Relaxed structures: ZnTe

In ZnTe, one Zn atom in 18 was replaced by Mn, Ga or In. All runs used one cell of 36 atoms, in which the atoms and the lattice relaxed.

Mn substituting for Zn in ZnTe (P63mc), 1 in 18, spin-polarized, relaxed in PBEsol (VASP):
{"group": "R3m", "cell": {"a": 12.867, "c": 21.164}, "sites": [["Mn", "3a", 0, 0, 0.2788], ["Te", "3a", 0, 0, 0.0703], ["Te", "3a", 0, 0, 0.4046], ["Te", "3a", 0, 0, 0.7369], ["Te", "9b", 0.1086, 0.5543, 0.9027], ["Te", "9b", 0.111, 0.5555, 0.5702], ["Te", "9b", 0.1111, 0.2222, 0.5704], ["Te", "18c", 0.0005, 0.3334, 0.4033], ["Zn", "3a", 0, 0, 0.6124], ["Zn", "3a", 0, 0, 0.9457], ["Zn", "9b", 0.1103, 0.5552, 0.7782], ["Zn", "9b", 0.1108, 0.5554, 0.1128], ["Zn", "9b", 0.1111, 0.5556, 0.4456], ["Zn", "18c", 0.0001, 0.3339, 0.2789]]}

Ga substituting for Zn in ZnTe (P63mc), 1 in 18, spin-polarized, relaxed in PBEsol (VASP):
{"group": "R3m", "cell": {"a": 12.925, "c": 21.15}, "sites": [["Ga", "3a", 0, 0, 0.9432], ["Te", "3a", 0, 0, 0.0724], ["Te", "3a", 0, 0, 0.4036], ["Te", "3a", 0, 0, 0.7379], ["Te", "9b", 0.1028, 0.5514, 0.5696], ["Te", "9b", 0.1108, 0.2215, 0.2366], ["Te", "9b", 0.1109, 0.2218, 0.5705], ["Te", "18c", 0.0001, 0.3339, 0.0704], ["Zn", "3a", 0, 0, 0.279], ["Zn", "3a", 0, 0, 0.6129], ["Zn", "9b", 0.1092, 0.5546, 0.7784], ["Zn", "9b", 0.1103, 0.5551, 0.4445], ["Zn", "9b", 0.1108, 0.2217, 0.4456], ["Zn", "18c", 0.0031, 0.3344, 0.2792]]}

In substituting for Zn in ZnTe (P63mc), 1 in 18, relaxed in PBEsol (VASP):
{"group": "R3m", "cell": {"a": 12.973, "c": 21.221}, "sites": [["In", "3a", 0, 0, 0.9422], ["Te", "3a", 0, 0, 0.078], ["Te", "3a", 0, 0, 0.4039], ["Te", "3a", 0, 0, 0.7383], ["Te", "9b", 0.0914, 0.5457, 0.5669], ["Te", "9b", 0.1109, 0.2217, 0.5707], ["Te", "9b", 0.1109, 0.2219, 0.2374], ["Te", "18c", 0.0011, 0.3342, 0.0702], ["Zn", "3a", 0, 0, 0.2792], ["Zn", "3a", 0, 0, 0.6132], ["Zn", "9b", 0.1079, 0.5539, 0.7797], ["Zn", "9b", 0.1087, 0.5544, 0.4427], ["Zn", "9b", 0.1108, 0.2217, 0.4457], ["Zn", "18c", 0.0047, 0.3347, 0.2794]]}
